Relaxed structures: Li2TiTeO6

In Li2TiTeO6, one Li atom in 8 (3-fold site) was replaced by Mn or Cd. All runs used one cell of 40 atoms, in which the atoms and the lattice relaxed.

Li2TiTeO6 (R3), relaxed in PBEsol:
{"group": "R3", "cell": {"a": 5.058, "c": 13.382}, "sites": [["Li", "3a", 0, 0, 0.4898], ["Li", "3a", 0, 0, 0.9993], ["O", "9b", 0.0466, 0.7044, 0.7826], ["O", "9b", 0.0498, 0.3456, 0.2842], ["Te", "3a", 0, 0, 0.7085], ["Ti", "3a", 0, 0, 0.2123]]}

Li2TiTeO6 (R3), relaxed in r2SCAN+rVV10:
{"group": "R3", "cell": {"a": 5.031, "c": 13.356}, "sites": [["Li", "3a", 0, 0, 0.4906], ["Li", "3a", 0, 0, 0.9994], ["O", "9b", 0.0444, 0.7039, 0.7823], ["O", "9b", 0.0488, 0.3469, 0.2844], ["Te", "3a", 0, 0, 0.7082], ["Ti", "3a", 0, 0, 0.2121]]}

Mn substituting for Li (3-fold site) in Li2TiTeO6 (R3), 1 in 8, spin-polarized, relaxed in r2SCAN:
{"group": "R3", "cell": {"a": 10.191, "c": 13.482}, "sites": [["Li", "3a", 0, 0, 0.0032], ["Li", "9b", 0.1666, 0.3337, 0.3304], ["Li", "9b", 0.1673, 0.3355, 0.822], ["Mn", "3a", 0, 0, 0.4867], ["O", "9b", 0.0032, 0.6897, 0.4492], ["O", "9b", 0.0032, 0.1947, 0.4489], ["O", "9b", 0.0053, 0.3124, 0.9521], ["O", "9b", 0.0054, 0.817, 0.9517], ["O", "9b", 0.0193, 0.8592, 0.6164], ["O", "9b", 0.0196, 0.162, 0.1167], ["O", "9b", 0.1701, 0.0225, 0.7828], ["O", "9b", 0.1727, 0.1467, 0.2869], ["Te", "3a", 0, 0, 0.7089], ["Te", "9b", 0.0039, 0.5028, 0.7076], ["Ti", "3a", 0, 0, 0.2129], ["Ti", "9b", 0.1701, 0.3407, 0.5452]]}

Mn substituting for Li (3-fold site) in Li2TiTeO6 (R3), 1 in 8, spin-polarized, relaxed in PBEsol:
{"group": "R3", "cell": {"a": 10.196, "c": 13.489}, "sites": [["Li", "3a", 0, 0, 0.0032], ["Li", "9b", 0.1668, 0.8332, 0.3303], ["Li", "9b", 0.1677, 0.3359, 0.8222], ["Mn", "3a", 0, 0, 0.4886], ["O", "9b", 0.0041, 0.192, 0.4495], ["O", "9b", 0.0043, 0.3128, 0.9518], ["O", "9b", 0.0046, 0.8167, 0.9511], ["O", "9b", 0.0051, 0.6902, 0.4492], ["O", "9b", 0.0188, 0.1611, 0.117], ["O", "9b", 0.0189, 0.8583, 0.6159], ["O", "9b", 0.172, 0.0226, 0.7834], ["O", "9b", 0.1722, 0.147, 0.2857], ["Te", "3a", 0, 0, 0.7098], ["Te", "9b", 0.0036, 0.5028, 0.7077], ["Ti", "3a", 0, 0, 0.2129], ["Ti", "9b", 0.1699, 0.34, 0.5452]]}

Mn substituting for Li (3-fold site) in Li2TiTeO6 (R3), 1 in 8, spin-polarized, relaxed in r2SCAN+rVV10:
{"group": "R3", "cell": {"a": 10.158, "c": 13.446}, "sites": [["Li", "3a", 0, 0, 0.0031], ["Li", "9b", 0.1666, 0.3338, 0.3304], ["Li", "9b", 0.1671, 0.3353, 0.8227], ["Mn", "3a", 0, 0, 0.4864], ["O", "9b", 0.0032, 0.6889, 0.4493], ["O", "9b", 0.0035, 0.1947, 0.4489], ["O", "9b", 0.0055, 0.3133, 0.952], ["O", "9b", 0.0057, 0.8182, 0.9515], ["O", "9b", 0.0184, 0.8583, 0.6163], ["O", "9b", 0.0185, 0.1617, 0.1168], ["O", "9b", 0.1703, 0.0218, 0.7827], ["O", "9b", 0.1728, 0.1476, 0.287], ["Te", "3a", 0, 0, 0.7088], ["Te", "9b", 0.0042, 0.5028, 0.7076], ["Ti", "3a", 0, 0, 0.2129], ["Ti", "9b", 0.1701, 0.3406, 0.5451]]}

Cd substituting for Li (3-fold site) in Li2TiTeO6 (R3), 1 in 8, relaxed in r2SCAN:
{"group": "R3", "cell": {"a": 10.267, "c": 13.455}, "sites": [["Cd", "3a", 0, 0, 0.4723], ["Li", "3a", 0, 0, 0.003], ["Li", "9b", 0.0004, 0.4979, 0.487], ["Li", "9b", 0.1652, 0.3346, 0.3297], ["O", "9b", 0.0003, 0.6889, 0.4517], ["O", "9b", 0.0045, 0.8172, 0.9526], ["O", "9b", 0.0051, 0.2075, 0.4483], ["O", "9b", 0.0059, 0.3089, 0.9509], ["O", "9b", 0.0188, 0.16, 0.1179], ["O", "9b", 0.0219, 0.8598, 0.6177], ["O", "9b", 0.1682, 0.0245, 0.7821], ["O", "9b", 0.1714, 0.1446, 0.2907], ["Te", "3a", 0, 0, 0.7068], ["Te", "9b", 0.0069, 0.5041, 0.7081], ["Ti", "3a", 0, 0, 0.2133], ["Ti", "9b", 0.171, 0.8287, 0.5454]]}

Cd substituting for Li (3-fold site) in Li2TiTeO6 (R3), 1 in 8, relaxed in PBEsol:
{"group": "R3", "cell": {"a": 10.28, "c": 13.452}, "sites": [["Cd", "3a", 0, 0, 0.4728], ["Li", "3a", 0, 0, 0.0032], ["Li", "9b", 0.0004, 0.4978, 0.4868], ["Li", "9b", 0.1652, 0.3344, 0.3298], ["O", "9b", 0.0018, 0.6893, 0.4518], ["O", "9b", 0.0038, 0.8171, 0.9521], ["O", "9b", 0.0051, 0.3088, 0.9506], ["O", "9b", 0.0064, 0.2071, 0.4484], ["O", "9b", 0.0181, 0.1591, 0.1183], ["O", "9b", 0.022, 0.8587, 0.6173], ["O", "9b", 0.1695, 0.0248, 0.7827], ["O", "9b", 0.1707, 0.1445, 0.2899], ["Te", "3a", 0, 0, 0.7071], ["Te", "9b", 0.0068, 0.5042, 0.7083], ["Ti", "3a", 0, 0, 0.2138], ["Ti", "9b", 0.1708, 0.8286, 0.5455]]}

Cd substituting for Li (3-fold site) in Li2TiTeO6 (R3), 1 in 8, relaxed in r2SCAN+rVV10:
{"group": "R3", "cell": {"a": 10.236, "c": 13.414}, "sites": [["Cd", "3a", 0, 0, 0.4716], ["Li", "3a", 0, 0, 0.0029], ["Li", "9b", 0.0006, 0.4979, 0.4875], ["Li", "9b", 0.1651, 0.3347, 0.3293], ["O", "9b", 0.0002, 0.688, 0.452], ["O", "9b", 0.0046, 0.8182, 0.9525], ["O", "9b", 0.0053, 0.2076, 0.4485], ["O", "9b", 0.0061, 0.3098, 0.9507], ["O", "9b", 0.0176, 0.1596, 0.1181], ["O", "9b", 0.0209, 0.8589, 0.6174], ["O", "9b", 0.1682, 0.0238, 0.782], ["O", "9b", 0.1713, 0.1454, 0.2911], ["Te", "3a", 0, 0, 0.7066], ["Te", "9b", 0.0073, 0.5043, 0.7082], ["Ti", "3a", 0, 0, 0.2134], ["Ti", "9b", 0.1709, 0.8287, 0.5451]]}
